Relaxed structures: InGaO3

Biaxial strain was applied to InGaO3 in the (0001) plane. Positive strain is tensile. The atoms and the rest of the lattice relaxed, so that the only stress is the imposed one.

InGaO3 (R32), -0.5% biaxial strain in the (0001) plane, relaxed in PBEsol (VASP):
{"group": "R32", "cell": {"a": 5.257, "c": 13.982}, "sites": [["Ga", "6c", 0, 0, 0.1051], ["In", "6c", 0, 0, 0.3925], ["O", "9d", 0, 0.2778, 0], ["O", "9e", 0, 0.6764, 0.5]]}

InGaO3 (R32), +0.5% biaxial strain in the (0001) plane, relaxed in PBEsol (VASP):
{"group": "R32", "cell": {"a": 5.31, "c": 13.851}, "sites": [["Ga", "6c", 0, 0, 0.1056], ["In", "6c", 0, 0, 0.3915], ["O", "9d", 0, 0.2775, 0], ["O", "9e", 0, 0.6768, 0.5]]}

InGaO3 (R32), +1% biaxial strain in the (0001) plane, other dimensions held, relaxed in PBEsol (VASP):
{"group": "R32", "cell": {"a": 5.336, "c": 13.918}, "sites": [["Ga", "6c", 0, 0, 0.1055], ["In", "6c", 0, 0, 0.3916], ["O", "9d", 0, 0.2777, 0], ["O", "9e", 0, 0.677, 0.5]]}
